Relaxed structures: Zr2Ta3Cr

A uniaxial stress strained Zr2Ta3Cr along [1-100]. Positive strain is tensile. Indices refer to the conventional cell of the ordered crystal (R-3m). The atoms and the rest of the lattice relaxed, so that the only stress is the imposed one.

Zr2Ta3Cr (R-3m), relaxed in rMS-RPBEl (VASP):
{"group": "R-3m", "cell": {"a": 5.626, "c": 12.313}, "sites": [["Cr", "3a", 0, 0, 0], ["Ta", "9d", 0, 0.5, 0.5], ["Zr", "6c", 0, 0, 0.3746]]}

Zr2Ta3Cr (R-3m), relaxed in LAK (VASP):
{"group": "R-3m", "cell": {"a": 5.768, "c": 12.39}, "sites": [["Cr", "3a", 0, 0, 0], ["Ta", "9d", 0, 0.5, 0.5], ["Zr", "6c", 0, 0, 0.3753]]}

Zr2Ta3Cr (R-3m), -1.2% uniaxial strain along [1-100], relaxed in r2SCAN (VASP):
{"group": "C2/m", "cell": {"a": 8.799, "b": 5.692, "c": 5.228, "beta": 120.27}, "sites": [["Cr", "2a", 0, 0, 0], ["Ta", "2c", 0, 0, 0.5], ["Ta", "4e", 0.25, 0.25, 0], ["Zr", "4i", 0.1254, 0.5, 0.3751]]}

Zr2Ta3Cr (R-3m), -1.2% uniaxial strain along [1-100], relaxed in PBEsol (VASP):
{"group": "C2/m", "cell": {"a": 8.811, "b": 5.605, "c": 5.21, "beta": 121.1}, "sites": [["Cr", "2a", 0, 0, 0], ["Ta", "2c", 0, 0, 0.5], ["Ta", "4e", 0.25, 0.25, 0], ["Zr", "4i", 0.1255, 0.5, 0.3752]]}

Zr2Ta3Cr (R-3m), +1.2% uniaxial strain along [1-100], relaxed in r2SCAN (VASP):
{"group": "C2/m", "cell": {"a": 8.791, "b": 5.641, "c": 5.235, "beta": 118.65}, "sites": [["Cr", "2a", 0, 0, 0], ["Ta", "2c", 0, 0, 0.5], ["Ta", "4e", 0.25, 0.25, 0], ["Zr", "4i", 0.1249, 0.5, 0.3748]]}

Zr2Ta3Cr (R-3m), +1.2% uniaxial strain along [1-100], relaxed in PBEsol (VASP):
{"group": "C2/m", "cell": {"a": 8.784, "b": 5.564, "c": 5.211, "beta": 119.42}, "sites": [["Cr", "2a", 0, 0, 0], ["Ta", "2c", 0, 0, 0.5], ["Ta", "4e", 0.25, 0.25, 0], ["Zr", "4i", 0.1251, 0.5, 0.3744]]}

Zr2Ta3Cr (R-3m), +2.4% uniaxial strain along [1-100], relaxed in r2SCAN (VASP):
{"group": "C2/m", "cell": {"a": 8.791, "b": 5.617, "c": 5.241, "beta": 117.88}, "sites": [["Cr", "2a", 0, 0, 0], ["Ta", "2c", 0, 0, 0.5], ["Ta", "4e", 0.25, 0.25, 0], ["Zr", "4i", 0.1247, 0.5, 0.3748]]}

Zr2Ta3Cr (R-3m), +2.4% uniaxial strain along [1-100], relaxed in PBEsol (VASP):
{"group": "C2/m", "cell": {"a": 8.779, "b": 5.541, "c": 5.217, "beta": 118.63}, "sites": [["Cr", "2a", 0, 0, 0], ["Ta", "2c", 0, 0, 0.5], ["Ta", "4e", 0.25, 0.25, 0], ["Zr", "4i", 0.1248, 0.5, 0.3742]]}

Zr2Ta3Cr (R-3m), +2.4% uniaxial strain along [1-100], relaxed in rMS-RPBEl (VASP):
{"group": "C2/m", "cell": {"a": 8.821, "b": 5.58, "c": 5.243, "beta": 118.48}, "sites": [["Cr", "2a", 0, 0, 0], ["Ta", "2c", 0, 0, 0.5], ["Ta", "4e", 0.25, 0.25, 0], ["Zr", "4i", 0.125, 0.5, 0.3743]]}

Zr2Ta3Cr (R-3m), +2.4% uniaxial strain along [1-100], relaxed in LAK (VASP):
{"group": "C2/m", "cell": {"a": 8.915, "b": 5.717, "c": 5.316, "beta": 117.61}, "sites": [["Cr", "2a", 0, 0, 0], ["Ta", "2c", 0, 0, 0.5], ["Ta", "4e", 0.25, 0.25, 0], ["Zr", "4i", 0.1244, 0.5, 0.3757]]}

Zr2Ta3Cr (R-3m), +2.4% uniaxial strain along [1-100], other dimensions held, relaxed in r2SCAN (VASP):
{"group": "C2/m", "cell": {"a": 8.823, "b": 5.666, "c": 5.28, "beta": 118.31}, "sites": [["Cr", "2a", 0, 0, 0], ["Ta", "2c", 0, 0, 0.5], ["Ta", "4e", 0.25, 0.25, 0], ["Zr", "4i", 0.1249, 0.5, 0.3748]]}

Zr2Ta3Cr (R-3m), +2.4% uniaxial strain along [1-100], other dimensions held, relaxed in PBEsol (VASP):
{"group": "C2/m", "cell": {"a": 8.823, "b": 5.585, "c": 5.257, "beta": 119.11}, "sites": [["Cr", "2a", 0, 0, 0], ["Ta", "2c", 0, 0, 0.5], ["Ta", "4e", 0.25, 0.25, 0], ["Zr", "4i", 0.1251, 0.5, 0.3743]]}
